Relaxed structures: PtPdSi2

Films of PtPdSi2 with (010) faces were cut to different thicknesses. Each has the bulk's composition, and bare surfaces. Indices refer to the conventional cell of the ordered crystal (Pmc21). The in-plane lattice was held at the bulk's, and all atoms relaxed.

The (010) surface of PtPdSi2 (Pmc21), 6.1 Å film, relaxed in PBE (VASP):
8
Lattice="5.6244 0 0 0 3.557 0 0 0 18.3412" pbc="T T F"
Pt 3.014 0 6.78
Si 4.526 1.778 7.135
Si 0.869 0 7.814
Pd 2.84 1.778 9.008
Pd 0.027 1.778 9.333
Si 3.681 0 10.527
Si 1.714 1.778 11.206
Pt 0.201 0 11.562

The (010) surface of PtPdSi2 (Pmc21), 12.2 Å film, relaxed in PBE (VASP):
16
Lattice="5.6244 0 0 0 3.557 0 0 0 24.4267" pbc="T T F"
Pt 3.043 0 6.749
Si 4.581 1.778 7.118
Si 0.901 0 7.829
Pd 2.785 1.778 8.939
Pd 5.607 1.778 9.452
Si 3.832 0 10.216
Si 1.76 1.778 11.167
Pt 5.612 0 11.845
Pt 2.8 0 12.582
Si 4.572 1.778 13.26
Si 1.02 0 14.211
Pd 2.795 1.778 14.975
Pd 5.597 1.778 15.488
Si 3.714 0 16.597
Si 1.769 1.778 17.308
Pt 0.231 0 17.678

The (010) surface of PtPdSi2 (Pmc21), 18.3 Å film, relaxed in PBE (VASP):
24
Lattice="5.6244 0 0 0 3.557 0 0 0 30.5122" pbc="T T F"
Pt 3.049 0 6.755
Si 4.59 1.778 7.126
Si 0.906 0 7.828
Pd 2.795 1.778 8.94
Pd 5.618 1.778 9.462
Si 3.836 0 10.216
Si 1.778 1.778 11.169
Pt 5.616 0 11.845
Pt 2.801 0 12.59
Si 4.593 1.778 13.248
Si 0.992 0 14.202
Pd 2.797 1.778 14.935
Pd 5.609 1.778 15.577
Si 3.804 0 16.31
Si 1.78 1.778 17.264
Pt 5.614 0 17.922
Pt 2.804 0 18.668
Si 4.59 1.778 19.343
Si 1.024 0 20.296
Pd 2.806 1.778 21.05
Pd 5.607 1.778 21.572
Si 3.719 0 22.684
Si 1.778 1.778 23.387
Pt 0.237 0 23.757
